Relaxed structures: InGaTe2

In InGaTe2, every Te atom was replaced by S or Se. Each began in the structure of InGaTe2, and the atoms and the lattice relaxed within its symmetry.

InGaTe2 (P4/mmm), relaxed in LDA (Quantum ESPRESSO):
{"group": "P4/mmm", "cell": {"a": 4.196, "c": 5.944}, "sites": [["Ga", "1a", 0, 0, 0], ["In", "1d", 0.5, 0.5, 0.5], ["Te", "1b", 0, 0, 0.5], ["Te", "1c", 0.5, 0.5, 0]]}

InGaTe2 (P4/mmm), relaxed in r2SCAN+D3(BJ) (VASP):
{"group": "P4/mmm", "cell": {"a": 4.261, "c": 6.032}, "sites": [["Ga", "1a", 0, 0, 0], ["In", "1d", 0.5, 0.5, 0.5], ["Te", "1b", 0, 0, 0.5], ["Te", "1c", 0.5, 0.5, 0]]}

InGaS2 (P4/mmm), unstable to distortion according to a learned potential, relaxed in r2SCAN (VASP):
{"group": "P4/mmm", "cell": {"a": 3.863, "c": 5.431}, "sites": [["Ga", "1a", 0, 0, 0], ["In", "1d", 0.5, 0.5, 0.5], ["S", "1b", 0, 0, 0.5], ["S", "1c", 0.5, 0.5, 0]]}

InGaS2 (P4/mmm), unstable to distortion according to a learned potential, relaxed in r2SCAN+D3(BJ) (VASP):
{"group": "P4/mmm", "cell": {"a": 3.836, "c": 5.404}, "sites": [["Ga", "1a", 0, 0, 0], ["In", "1d", 0.5, 0.5, 0.5], ["S", "1b", 0, 0, 0.5], ["S", "1c", 0.5, 0.5, 0]]}

InGaS2 (P4/mmm), unstable to distortion according to a learned potential, relaxed in LDA (CP2K):
{"group": "P4/mmm", "cell": {"a": 3.795, "c": 5.359}, "sites": [["Ga", "1a", 0, 0, 0], ["In", "1d", 0.5, 0.5, 0.5], ["S", "1b", 0, 0, 0.5], ["S", "1c", 0.5, 0.5, 0]]}

InGaSe2 (P4/mmm), relaxed in LDA (Quantum ESPRESSO):
{"group": "P4/mmm", "cell": {"a": 3.947, "c": 5.575}, "sites": [["Ga", "1a", 0, 0, 0], ["In", "1d", 0.5, 0.5, 0.5], ["Se", "1b", 0, 0, 0.5], ["Se", "1c", 0.5, 0.5, 0]]}

InGaSe2 (P4/mmm), relaxed in r2SCAN+D3(BJ) (VASP):
{"group": "P4/mmm", "cell": {"a": 4.002, "c": 5.635}, "sites": [["Ga", "1a", 0, 0, 0], ["In", "1d", 0.5, 0.5, 0.5], ["Se", "1b", 0, 0, 0.5], ["Se", "1c", 0.5, 0.5, 0]]}
